Cubic HoPr3FeAl from first principles

The starting structure is that of MgPr4Co (F-43m), with the Pr on one of its sites replaced by Ho, Co replaced by Fe, and Mg replaced by Al.

VASP relaxed the atoms and the lattice in PBE, with PBE PAW potentials (Al, Fe_pv, Pr_3, Ho_3), a 520 eV cutoff, Gaussian smearing of 0.1 eV and 4×4×4 k-points along the computed cell's own vectors. The spins are collinear and spin–orbit coupling is left out, so no moment has an orbital part. An atom's moment is the part within a sphere round it, so the atoms' moments needn't add up to the cell's. In a test, a search of spin orders like the one below ended with antiparallel spins for three in four known antiferromagnets, and with parallel ones for seven in eight ferromagnets.

Computing times, on virtual CPUs of a shared Intel Xeon server
Method | k-points | Work | Runs | Total CPU time
PBE (VASP) | 4×4×4 | 1 cell of 24 atoms, relaxed | 5 | 17 h
A total includes any relaxation, mostly from another method's geometry, and further runs for band edges, spin states, other properties or references, whose cells and meshes can differ.

The 4f electrons of Pr are frozen in the core, as in Pr³⁺, so no computed moment includes theirs. By Hund's rules the free ion has 3.2 μB, from spin and orbit together, and a crystal's field can lower that. The 4f electrons of Ho are frozen in the core, as in Ho³⁺, so no computed moment includes theirs. By Hund's rules the free ion has 10 μB, from spin and orbit together, and a crystal's field can lower that. The PBE formation energy is against the pure elements, each relaxed by the same method, and has no fitted corrections. In a test on known compounds, such values lay typically 0.05 eV per atom from measured enthalpies, and over 0.18 in one case of ten. It doesn't show whether the crystal is stable against other compounds.

Property | Method and value
Net spin moment of the 24-atom cell, without the 4f electrons of Pr and Ho | PBE gives 0.01 μB
Formation energy | PBE gives −0.093 eV/atom
Volume | PBE gives 26.43 Å³ per atom

In PBE the state given has no atom with a moment of 0.1 μB or more, and no gap or one of under 0.1 eV. Its spins started with sizes of 3 μB on Fe. The crystal was first relaxed from a start with parallel spins, and two other patterns of signs were then tried at that geometry. The first state is the one given. The nearest other had antiparallel spins that don't cancel, with a net moment of 0.15 μB for this cell, and lay within 1 meV per atom of Fe of it, above or below. So small a difference leaves the true order open. The relaxation kept the symmetry of the atoms and their starting spins. Any distortions of under 0.02 Å were then averaged out.

The crystal is cubic (F-43m). Its 24-atom cell in POSCAR format:
HoPr3FeAl
1.0
0 6.8199 6.8199
6.8199 0 6.8199
6.8199 6.8199 0
Al Fe Pr Ho
4 4 12 4
Direct
0.5278 0.8241 0.8241
0.8241 0.8241 0.8241
0.8241 0.8241 0.5278
0.8241 0.5278 0.8241
0.3882 0.8354 0.3882
0.8354 0.3882 0.3882
0.3882 0.3882 0.3882
0.3882 0.3882 0.8354
0.1914 0.1914 0.8086
0.1914 0.8086 0.8086
0.1914 0.8086 0.1914
0.0547 0.4453 0.0547
0.4453 0.0547 0.4453
0.0547 0.0547 0.4453
0.8086 0.8086 0.1914
0.0547 0.4453 0.4453
0.4453 0.4453 0.0547
0.8086 0.1914 0.8086
0.8086 0.1914 0.1914
0.4453 0.0547 0.0547
0.5953 0.5953 0.5953
0.214 0.5953 0.5953
0.5953 0.214 0.5953
0.5953 0.5953 0.214

Spin moments in μB, without the 4f electrons of Pr and Ho, in the same order of atoms:
PBE: 0.00 0.00 0.00 0.00 0.01 0.01 0.01 0.01 0.00 0.00 0.00 0.00 0.00 0.00 0.00 0.00 0.00 0.00 0.00 0.00 0.00 0.00 0.00 0.00